Relaxed structures: TaSe2

Sheets with different numbers of (001) layers were taken from layered TaSe2, stacked as in the bulk. Each sheet stands free in vacuum, and its atoms and in-plane lattice relaxed.

TaSe2 (Cmce), relaxed in rVV10 (our DFT code):
{"group": "Cmce", "cell": {"a": 3.502, "b": 6.048, "c": 25.996}, "sites": [["Se", "8f", 0, 0.1661, 0.8112], ["Se", "8f", 0, 0.1663, 0.9414], ["Ta", "8f", 0, 0.0002, 0.3764]]}

TaSe2 (Cmce), relaxed in r2SCAN+D3(BJ) (VASP):
{"group": "Cmce", "cell": {"a": 3.455, "b": 5.967, "c": 25.858}, "sites": [["Se", "8f", 0, 0.1664, 0.8121], ["Se", "8f", 0, 0.1665, 0.9405], ["Ta", "8f", 0, 0.0001, 0.6236]]}

A sheet of TaSe2 (Cmce), 1 layer, relaxed in rVV10 (our DFT code):
3
Lattice="3.4981 -0.0043 0 -1.7449 3.0318 0 0 0 16.3865" pbc="T T F"
Se 0.443 2.775 6.501
Ta 0.441 0.756 8.192
Se 0.443 2.775 9.884

A sheet of TaSe2 (Cmce), 1 layer, relaxed in r2SCAN+D3(BJ) (VASP):
3
Lattice="3.4572 -0.0045 0 -1.7247 2.9962 0 0 0 16.3865" pbc="T T F"
Se 0.438 2.743 6.532
Ta 0.435 0.747 8.192
Se 0.438 2.743 9.853

A sheet of TaSe2 (Cmce), 2 layers, relaxed in rVV10 (our DFT code):
6
Lattice="3.494 0.0006 0 -1.7387 3.0307 0 0 0 22.9551" pbc="T T F"
Se 0.447 2.777 6.503
Ta 0.44 0.757 8.199
Se 0.448 2.777 9.888
Se -0.43 1.261 13.067
Ta 1.318 2.273 14.756
Se -0.431 1.261 16.452

A sheet of TaSe2 (Cmce), 2 layers, relaxed in r2SCAN+D3(BJ) (VASP):
6
Lattice="3.4508 0 0 -1.7177 2.9929 0 0 0 22.9551" pbc="T T F"
Se 0.441 2.742 6.544
Ta 0.435 0.747 8.209
Se 0.441 2.742 9.866
Se -0.425 1.245 13.089
Ta 1.301 2.244 14.746
Se -0.426 1.246 16.411

A sheet of TaSe2 (Cmce), 3 layers, relaxed in rVV10 (our DFT code):
9
Lattice="3.4954 -0.0011 0 -1.7409 3.031 0 0 0 29.3864" pbc="T T F"
Se 0.48 2.756 6.505
Ta 0.475 0.736 8.202
Se 0.481 2.756 9.89
Se -0.457 1.276 13.067
Ta 1.292 2.286 14.761
Se -0.457 1.276 16.451
Se 1.3 0.259 19.498
Ta 1.305 2.279 21.184
Se 1.3 0.259 22.883

A sheet of TaSe2 (Cmce), 3 layers, relaxed in r2SCAN+D3(BJ) (VASP):
9
Lattice="3.4509 -0.0016 0 -1.7191 2.9922 0 0 0 29.3864" pbc="T T F"
Se 0.456 2.731 6.567
Ta 0.451 0.737 8.233
Se 0.457 2.731 9.889
Se -0.428 1.246 13.096
Ta 1.298 2.243 14.757
Se -0.429 1.247 16.415
Se 1.278 0.258 19.503
Ta 1.283 2.252 21.158
Se 1.278 0.259 22.825
